Relaxed structures: Ta4Pt

Films of Ta4Pt with (100) faces were cut to different thicknesses. Each has the bulk's composition, and bare surfaces. Indices refer to the conventional cell of the ordered crystal (I4/m). On the cubic axes of the simpler crystal in which Ta and Pt aren't told apart, (100) is of the type {210}. The in-plane lattice was held at the bulk's, and all atoms relaxed.

Ta4Pt (I4/m), relaxed in r2SCAN+D3(BJ)+SOC:
{"group": "I4/m", "cell": {"a": 7.099, "c": 3.397}, "sites": [["Pt", "2a", 0, 0, 0], ["Ta", "8h", 0.1016, 0.6982, 0.5]]}

The (100) surface of Ta4Pt (I4/m), 3.5 Å film, relaxed in r2SCAN:
5
Lattice="3.4122 0 0 0 7.135 0 0 0 15.8009" pbc="T T F"
Ta 1.706 0.715 6.712
Ta 0 5.687 7.217
Pt 1.706 3.567 7.9
Ta 0 1.448 8.584
Ta 1.706 6.42 9.089

The (100) surface of Ta4Pt (I4/m), 3.5 Å film, relaxed in PBEsol:
5
Lattice="3.3932 0 0 0 7.0912 0 0 0 15.8009" pbc="T T F"
Ta 1.697 0.73 6.712
Ta 0 5.663 7.215
Pt 1.697 3.546 7.9
Ta 0 1.429 8.586
Ta 1.697 6.361 9.089

The (100) surface of Ta4Pt (I4/m), 3.5 Å film, relaxed in r2SCAN+D3(BJ)+SOC:
5
Lattice="3.3973 0 0 0 7.0989 0 0 0 15.8009" pbc="T T F"
Ta 1.699 0.739 6.718
Ta 0 5.659 7.189
Pt 1.699 3.549 7.9
Ta 0 1.44 8.612
Ta 1.699 6.36 9.083

The (100) surface of Ta4Pt (I4/m), 7.1 Å film, relaxed in r2SCAN:
10
Lattice="3.4122 0 0 0 7.135 0 0 0 19.3465" pbc="T T F"
Ta 1.706 0.617 6.612
Ta 0 5.708 7.185
Pt 1.706 3.61 8.035
Ta 0 1.443 8.511
Ta 1.706 6.458 9.278
Ta 0 4.244 10.068
Ta 1.706 2.125 10.835
Pt 0 7.092 11.311
Ta 1.706 4.995 12.162
Ta 0 2.95 12.735

The (100) surface of Ta4Pt (I4/m), 7.1 Å film, relaxed in PBEsol:
10
Lattice="3.3932 0 0 0 7.0912 0 0 0 19.3465" pbc="T T F"
Ta 1.697 0.622 6.627
Ta 0 5.676 7.194
Pt 1.697 3.594 8.042
Ta 0 1.435 8.523
Ta 1.697 6.414 9.276
Ta 0 4.223 10.071
Ta 1.697 2.111 10.824
Pt 0 7.043 11.305
Ta 1.697 4.961 12.153
Ta 0 2.924 12.72

The (100) surface of Ta4Pt (I4/m), 7.1 Å film, relaxed in r2SCAN+D3(BJ)+SOC:
10
Lattice="3.3973 0 0 0 7.0989 0 0 0 19.3465" pbc="T T F"
Ta 1.699 0.64 6.609
Ta 0 5.672 7.176
Pt 1.699 3.592 8.035
Ta 0 1.442 8.521
Ta 1.699 6.42 9.277
Ta 0 4.228 10.069
Ta 1.699 2.107 10.826
Pt 0 7.056 11.312
Ta 1.699 4.976 12.171
Ta 0 2.91 12.738

The (100) surface of Ta4Pt (I4/m), 10.6 Å film, relaxed in r2SCAN:
15
Lattice="3.4122 0 0 0 7.135 0 0 0 22.8922" pbc="T T F"
Ta 1.706 0.617 6.622
Ta 0 5.696 7.152
Pt 1.706 3.589 8.009
Ta 0 1.42 8.533
Ta 1.706 6.409 9.269
Ta 0 4.246 10.028
Ta 1.706 2.127 10.749
Pt 0 0 11.446
Ta 1.706 5.008 12.143
Ta 0 2.889 12.864
Ta 1.706 0.726 13.623
Ta 0 5.715 14.359
Pt 1.706 3.546 14.883
Ta 0 1.439 15.74
Ta 1.706 6.518 16.27

The (100) surface of Ta4Pt (I4/m), 10.6 Å film, relaxed in PBEsol:
15
Lattice="3.3932 0 0 0 7.0912 0 0 0 22.8922" pbc="T T F"
Ta 1.697 0.619 6.642
Ta 0 5.664 7.174
Pt 1.697 3.575 8.029
Ta 0 1.411 8.546
Ta 1.697 6.367 9.281
Ta 0 4.227 10.045
Ta 1.697 2.117 10.742
Pt 0 0 11.446
Ta 1.697 4.975 12.15
Ta 0 2.864 12.847
Ta 1.697 0.724 13.612
Ta 0 5.68 14.346
Pt 1.697 3.516 14.863
Ta 0 1.427 15.719
Ta 1.697 6.472 16.25

The (100) surface of Ta4Pt (I4/m), 10.6 Å film, relaxed in r2SCAN+D3(BJ)+SOC:
15
Lattice="3.3973 0 0 0 7.0989 0 0 0 22.8922" pbc="T T F"
Ta 1.699 0.642 6.624
Ta 0 5.664 7.152
Pt 1.699 3.571 8.012
Ta 0 1.42 8.548
Ta 1.699 6.38 9.273
Ta 0 4.232 10.028
Ta 1.699 2.114 10.75
Pt 0 0 11.446
Ta 1.699 4.985 12.142
Ta 0 2.867 12.864
Ta 1.699 0.719 13.619
Ta 0 5.679 14.344
Pt 1.699 3.528 14.88
Ta 0 1.435 15.741
Ta 1.699 6.457 16.268
